Relaxed structures: Ba3In2Ge4

In Ba3In2Ge4, every Ba atom was replaced by Ca, Sr or La. Each began in the structure of Ba3In2Ge4, and the atoms and the lattice relaxed within its symmetry.

Ba3In2Ge4 (C2/m), relaxed in PBEsol (Quantum ESPRESSO):
{"group": "C2/m", "cell": {"a": 13.035, "b": 4.444, "c": 9.354, "beta": 110.7}, "sites": [["Ba", "2a", 0, 0, 0], ["Ba", "4i", 0.1039, 0.5, 0.6806], ["Ge", "4i", 0.1036, 0, 0.3984], ["Ge", "4i", 0.2119, 0.5, 0.042], ["In", "4i", 0.1992, 0.5, 0.3363]]}

Ca3In2Ge4 (C2/m), relaxed in PBEsol (Quantum ESPRESSO):
{"group": "C2/m", "cell": {"a": 12.065, "b": 4.205, "c": 9.04, "beta": 112.45}, "sites": [["Ca", "2a", 0, 0, 0], ["Ca", "4i", 0.1138, 0.5, 0.6934], ["Ge", "4i", 0.0773, 0, 0.4003], ["Ge", "4i", 0.205, 0.5, 0.0404], ["In", "4i", 0.193, 0.5, 0.3384]]}

Sr3In2Ge4 (C2/m), relaxed in PBEsol (Quantum ESPRESSO):
{"group": "C2/m", "cell": {"a": 12.531, "b": 4.324, "c": 9.2, "beta": 111.07}, "sites": [["Ge", "4i", 0.0895, 0, 0.3959], ["Ge", "4i", 0.2094, 0.5, 0.043], ["In", "4i", 0.1971, 0.5, 0.3398], ["Sr", "2a", 0, 0, 0], ["Sr", "4i", 0.1094, 0.5, 0.6891]]}

La3In2Ge4 (C2/m), relaxed in PBEsol (Quantum ESPRESSO):
{"group": "C2/m", "cell": {"a": 11.857, "b": 4.322, "c": 9.343, "beta": 113.72}, "sites": [["Ge", "4i", 0.0827, 0, 0.4152], ["Ge", "4i", 0.2184, 0.5, 0.0519], ["In", "4i", 0.1735, 0.5, 0.3226], ["La", "2a", 0, 0, 0], ["La", "4i", 0.1216, 0.5, 0.6964]]}

Sr3In2Ge4 (C2/m), held on the lattice of Ba3In2Ge4, relaxed in r2SCAN (VASP):
{"group": "C2/m", "cell": {"a": 13.369, "b": 4.454, "c": 9.476, "beta": 110.95}, "sites": [["Ge", "4i", 0.0972, 0, 0.3918], ["Ge", "4i", 0.2094, 0.5, 0.0428], ["In", "4i", 0.2002, 0.5, 0.3405], ["Sr", "2a", 0, 0, 0], ["Sr", "4i", 0.1083, 0.5, 0.6887]]}

Sr3In2Ge4 (C2/m), held on the lattice of Ba3In2Ge4, relaxed in PBEsol (Quantum ESPRESSO):
{"group": "C2/m", "cell": {"a": 13.036, "b": 4.444, "c": 9.353, "beta": 110.7}, "sites": [["Ge", "4i", 0.093, 0, 0.3952], ["Ge", "4i", 0.2101, 0.5, 0.0434], ["In", "4i", 0.1984, 0.5, 0.3414], ["Sr", "2a", 0, 0, 0], ["Sr", "4i", 0.1097, 0.5, 0.6893]]}
